Relaxed structures: TiPtAl5

In TiPtAl5, every Pt atom was replaced by Pd or Ag. Each began in the structure of TiPtAl5, and the atoms and the lattice relaxed within its symmetry.

TiPtAl5 (P4/mmm), relaxed in SG4 (VASP):
{"group": "P4/mmm", "cell": {"a": 4.156, "c": 6.579}, "sites": [["Al", "1c", 0.5, 0.5, 0], ["Al", "4i", 0, 0.5, 0.2839], ["Pt", "1b", 0, 0, 0.5], ["Ti", "1a", 0, 0, 0]]}

TiPdAl5 (P4/mmm), relaxed in PBEsol (VASP):
{"group": "P4/mmm", "cell": {"a": 4.152, "c": 6.56}, "sites": [["Al", "1c", 0.5, 0.5, 0], ["Al", "4i", 0, 0.5, 0.2831], ["Pd", "1b", 0, 0, 0.5], ["Ti", "1a", 0, 0, 0]]}

TiPdAl5 (P4/mmm), relaxed in SG4 (VASP):
{"group": "P4/mmm", "cell": {"a": 4.15, "c": 6.562}, "sites": [["Al", "1c", 0.5, 0.5, 0], ["Al", "4i", 0, 0.5, 0.2836], ["Pd", "1b", 0, 0, 0.5], ["Ti", "1a", 0, 0, 0]]}

TiAgAl5 (P4/mmm), relaxed in PBEsol (VASP):
{"group": "P4/mmm", "cell": {"a": 3.967, "c": 7.477}, "sites": [["Ag", "1b", 0, 0, 0.5], ["Al", "1c", 0.5, 0.5, 0], ["Al", "4i", 0, 0.5, 0.2682], ["Ti", "1a", 0, 0, 0]]}

TiAgAl5 (P4/mmm), relaxed in SG4 (VASP):
{"group": "P4/mmm", "cell": {"a": 3.966, "c": 7.475}, "sites": [["Ag", "1b", 0, 0, 0.5], ["Al", "1c", 0.5, 0.5, 0], ["Al", "4i", 0, 0.5, 0.2685], ["Ti", "1a", 0, 0, 0]]}
